Computed properties of Cu3AuPd6 (C2)

This crystal was built from Au2Ag3 (Immm) by replacing 75% of the Au by Cu in an ordered pattern, then replacing Ag by Pd.

r2SCAN: meta-GGA DFT (VASP), gave the structure
PBEsol: plane-wave DFT (VASP), relaxed for itself
SevenNet-l3i5: machine-learned potential, relaxed for itself

Computing times, on virtual CPUs of a shared Intel Xeon server
Method | k-points | One run
r2SCAN (VASP) | 7×7×7 | not given
r2SCAN (GPAW) | 7×7×7 | 14 min on 8 CPUs
PBEsol (VASP) | 7×7×7 | not given
mBEEF (VASP) | 7×7×7 | not given
SevenNet-l3i5 | n/a | under 1 s on 1 CPU
One run is the wall time to compute the 10-atom cell from scratch, at fixed geometry with those k-points, plus any analysis of its bands, orbitals and charges, which differs between methods.

The density of states is a broadened average over interpolated bands, and can be 20% or more from the value at the Fermi level itself. A review of the runs doubts the density of states, as the average over energy may be far from the value at the Fermi level itself, and can even change the other way.

Property | r2SCAN | PBEsol | SevenNet-l3i5
Formation energy (eV/atom) | −0.081 | −0.069 | −0.088
Volume per atom (Å³) | 14.32 | 13.95 | 14.77
Bulk modulus (GPa) | n/a | n/a | 152
Density of states at E_F (states/eV per atom) | 0.92 | 1.03 | n/a

It has no band gap in r2SCAN, and the states at the Fermi level are mainly Pd d.

At 0 K, SevenNet-l3i5 finds no imaginary vibration in a supercell of 80 atoms.

The crystal is monoclinic (C2). Its primitive cell in fractional coordinates:
a, b, c = 4.691, 4.686, 7.268 Å; α, β, γ = 95.95°, 108.83°, 71.25°
Pd 0.9963 0 0.9927
Pd 0.4968 0.5 0.9937
Pd 0.7007 0.5 0.4014
Pd 0.2009 0 0.4019
Pd 0.8038 0 0.6077
Pd 0.3053 0.5 0.6107
Cu 0.8984 0.5 0.7968
Cu 0.4008 0 0.8016
Cu 0.5988 0 0.1975
Au 0.098 0.5 0.196